Ti5NiAs2 (I4/mcm)

The starting structure is that of Ti3Sb (I4/mcm), with the Ti on one of its sites replaced by Ni, and Sb replaced by As.

Method
VASP relaxed the atoms and the lattice in PBE, with PBE PAW potentials (Ti_pv, Ni_pv, As), a 520 eV cutoff, Gaussian smearing of 0.1 eV and 6×6×6 k-points along the computed cell's own vectors. The spins are collinear and spin–orbit coupling is left out, so no moment has an orbital part. An atom's moment is the part within a sphere round it, so the atoms' moments needn't add up to the cell's.

Computing times, on virtual CPUs of a shared server
Method | k-points | Work | Runs | Total CPU time
PBE (VASP) | 6×6×6 | 1 cell of 16 atoms, relaxed | 4 | 1.9 h
A total includes any relaxation, mostly from another method's geometry, and further runs for band edges, spin states, other properties or references, whose cells and meshes can differ.

The PBE formation energy is against the pure elements, each relaxed by the same method, and has no fitted corrections. In a test on known compounds, such values lay typically 0.05 eV per atom from measured enthalpies, and over 0.18 in one case of ten. It doesn't show whether the crystal is stable against other compounds.

Structure
The crystal is tetragonal (I4/mcm). Its 16-atom cell in extended XYZ format, in Å:
16
Lattice="-4.9718 4.9718 2.4862 4.9718 -4.9718 2.4862 4.9718 4.9718 -2.4862" pbc="T T T"
Ti 2.138 0.777 0
Ti 4.195 -2.834 2.486
Ti 0.777 7.806 0
Ti 2.834 5.748 0
Ti 4.195 2.834 0
Ti 2.834 4.195 2.486
Ti 0.777 2.138 2.486
Ti 2.138 -0.777 2.486
Ti 0 4.972 1.243
Ti 4.972 0 1.243
Ni 0 0 3.729
Ni 0 0 1.243
As 1.603 3.369 0
As -1.603 3.369 2.486
As 3.369 1.603 2.486
As 6.575 1.603 0

Spin moments in μB, in the same order of atoms:
PBE: 0.00 0.00 0.00 0.00 0.00 0.00 0.00 0.00 0.00 0.00 0.00 0.00 0.00 0.00 0.00 0.00

Results
Net spin moment of the 16-atom cell: PBE gives 0.00 μB
Formation energy: PBE gives −0.704 eV/atom
Volume: PBE gives 15.36 Å³ per atom

In PBE the state given has no atom with a moment of 0.1 μB or more, and no gap or one of under 0.1 eV. Its spins started with sizes of 1.5 μB on Ni. The crystal was first relaxed from a start with parallel spins, and one other pattern of signs was then tried at that geometry. That ended with much the same moments as the first. An order that wasn't tried may lie lower. The relaxation kept the symmetry of the atoms and their starting spins. Any distortions of under 0.02 Å were then averaged out.